Tetragonal CsK3Te2 from first principles

CsK3Te2 was built from CsK3Se2 (P-4m2) by replacing Se by Te.

Method
The geometry is from r2SCAN (VASP, 450 eV cutoff) under symmetry constraints. Single-point runs followed with the hybrid HSE06 (VASP).

Computing times, on virtual CPUs of a shared Intel Xeon server
Method | k-points | One run
r2SCAN (VASP) | 5×5×4 | not given
r2SCAN+D3(BJ) (GPAW) | 5×5×4 | 3.7 min on 2 CPUs
TASK (GPAW) | 5×5×4 | 3 min on 2 CPUs
B1WC (VASP) | 3×3×2 | not given
HSE06 (VASP) | 3×3×2 | not given
One run is the wall time to compute the 6-atom cell from scratch, at fixed geometry with those k-points, plus any analysis of its bands, orbitals and charges, which differs between methods.

Spin-orbit coupling is left out of the properties listed below, though the crystal holds Te. For the thermal conductivity, force constants were fitted to randomly displaced supercells, with k-meshes of their own, for the phonons' Boltzmann equation with three-phonon, four-phonon and isotope scattering. The crystal is perfect, ordered and at its 0 K volume, and conduction and scattering by electrons are left out. With r2SCAN or PBEsol, half of about 90 measured crystals came within a fifth and nine in ten within a factor of 2, not counting the softest and most anharmonic, for which no value is given. Heat that tunnels between modes is added, by Wigner's formula. Where no program gave Born charges under r2SCAN, PBEsol's were used, which in eleven tests changed a value by up to 4%. Where vibrations are sensitive to thermal motion, as here, PBEsol has typically come out a sixth too low. A random alloy can conduct several times less than an ordered one, and tens of times less if its masses differ widely. A learned potential lacks long-range dipole forces, and is typically 10 to 25% from DFT.

Structure
The crystal is tetragonal, P-4m2 (No. 115), with a = 5.949 Å, c = 8.411 Å. Its sites are K 1b (1/2, 1/2, 0), 1c (1/2, 1/2, 1/2), 1d (0, 0, 1/2); Te 2g (0, 1/2, 0.266); Cs 1a (0, 0, 0).

Properties
Property | Method and value
Band gap (eV) | r2SCAN gives 2.26, HSE06 gives 2.62
Formation energy (eV/atom) | r2SCAN gives −1.205
Volume per atom (Å³) | r2SCAN gives 49.61
Mean lattice thermal conductivity at 300 K (W/(m K)) | r2SCAN gives 0.762

In r2SCAN the gap is indirect; the valence edge is mainly Te p; the conduction edge is mainly Te s and K s. TASK in the program GPAW disagrees on the band gap, giving 4.36 eV.

Stability
At 0 K, r2SCAN finds no imaginary vibration at the zone centre.